Orthorhombic Mo3VO8 from first principles

Mo3VO8 was built from Ti3VO8 (Pm; itself made from TiO2 by substitution) by replacing Ti by Mo.

How was it computed?
VASP relaxed the cell in PBEsol, with PBE PAW potentials (O, V_sv, Mo_sv), a 520 eV cutoff, Gaussian smearing of 0.1 eV.

Computing times, on virtual CPUs of a shared Intel Xeon server
Method | k-points | One run
PBEsol (VASP) | 6×9×4 | not given
r2SCAN (VASP) | 6×9×4 | not given
MS1 (VASP) | 6×9×4 | not given
HSE06 (VASP) | 3×5×2 | not given
PBEsol+DMFT (w2dynamics) | 10×6×4 | 25 min on 16 CPUs
One run is the wall time to compute the 12-atom cell from scratch, at fixed geometry with those k-points, plus any analysis of its bands, orbitals and charges, which differs between methods. DMFT's k-points and times are for primitive cells, which can have fewer atoms, and one run covers its bands and all the iterations of its loop.

PBEsol often misses the gap of magnetic compounds like this one. The density of states is a broadened average over interpolated bands, and can be 20% or more from the value at the Fermi level itself. The spins were started parallel, and another order may lie lower.

What does the calculation predict?
Formation energy (eV/atom): PBEsol gives −1.869
Spin moment per atom (μB): PBEsol gives 0.10
Volume per atom (Å³): PBEsol gives 17.55
Density of states within 0.4 eV of E_F (states/eV per atom): PBEsol gives 0.57

It has no band gap in PBEsol, and the states at the Fermi level are mainly Mo d. The machine-learned potential PET-OMat-S has no result, as it relaxes the crystal to another structure. Dynamical mean-field theory (PBEsol+DMFT in w2dynamics; U = 3.7 eV and J = 0.53 eV on Mo d; U = 5.8 eV and J = 0.64 eV on V d; a static U of 8 eV on O p) describes the paramagnet at 600 K. Such results depend on U and J, and some true Mott insulators stay metals. The paramagnet is a metal whose quasiparticles are damped, so its mass enhancement is rough. It has a mass enhancement of 2.8 and unscreened d moments of up to 1.3 μB.

Where are the atoms?
The crystal is orthorhombic (Pmm2). Its primitive cell in extended XYZ format, in Å:
12
Lattice="5.9917 0 -0.0039 0 3.965 0 0.0058 0 8.864" pbc="T T T"
O 3.001 1.983 8.155
O 4.499 0 6.61
O 1.483 1.983 2.265
O 2.996 0 0.781
O 0.003 1.983 5.141
O 1.501 0 6.612
O 4.512 1.983 2.263
O 0.002 0 3.622
Mo 3.001 0 7.684
Mo 2.997 1.983 1.246
Mo 0.004 0 5.529
V 0.002 1.983 3.259